Relaxed structures: EuAgSeF

Films of EuAgSeF were cut with (100) or (101) faces. Each has the bulk's composition, and bare surfaces. The in-plane lattice was held at the bulk's, and all atoms relaxed.

The (100) surface of EuAgSeF (P4/nmm), 10.2 Å film, spin-polarized, relaxed in PBEsol:
20
Lattice="4.062 0 0 0 9.1084 0 0 0 21.1238" pbc="T T F"
Se 0 1.681 6.399
F 2.031 4.807 6.494
Ag 2.031 0.077 6.643
Eu 0 5.995 6.722
Eu 2.031 3.029 8.35
F 0 4.477 8.506
Ag 0 0.088 8.573
Se 2.031 7.24 8.596
Ag 2.031 0.043 10.562
Se 0 1.909 10.562
F 2.031 4.471 10.562
Eu 0 5.836 10.562
Se 2.031 7.24 12.528
Ag 0 0.088 12.551
F 0 4.477 12.618
Eu 2.031 3.029 12.774
Eu 0 5.995 14.402
Ag 2.031 0.077 14.481
F 2.031 4.807 14.63
Se 0 1.681 14.725

The (101) surface of EuAgSeF (P4/nmm), 11.1 Å film, spin-polarized, relaxed in PBEsol:
24
Lattice="9.9731 0 0 0 4.062 0 0 0 23.7924" pbc="T T F"
Se 7.417 0 6.492
F 4.065 0 7.335
Ag 8.794 2.031 7.305
Eu 5.472 2.031 7.801
Eu 2.14 0 8.695
Ag 8.195 0 9.102
F 3.326 2.031 9.151
Se 0.078 2.031 9.725
Se 5.743 0 10.26
F 2.547 0 11.043
Ag 7.507 2.031 10.964
Eu 3.87 2.031 11.664
Eu 0.313 0 12.128
F 1.636 2.031 12.75
Ag 6.649 0 12.829
Se 8.413 2.031 13.532
Se 4.105 0 14.067
F 0.857 0 14.641
Ag 5.961 2.031 14.69
Eu 2.043 2.031 15.097
Eu 8.683 0 15.991
Ag 5.361 0 16.487
F 0.118 2.031 16.457
Se 6.739 2.031 17.301
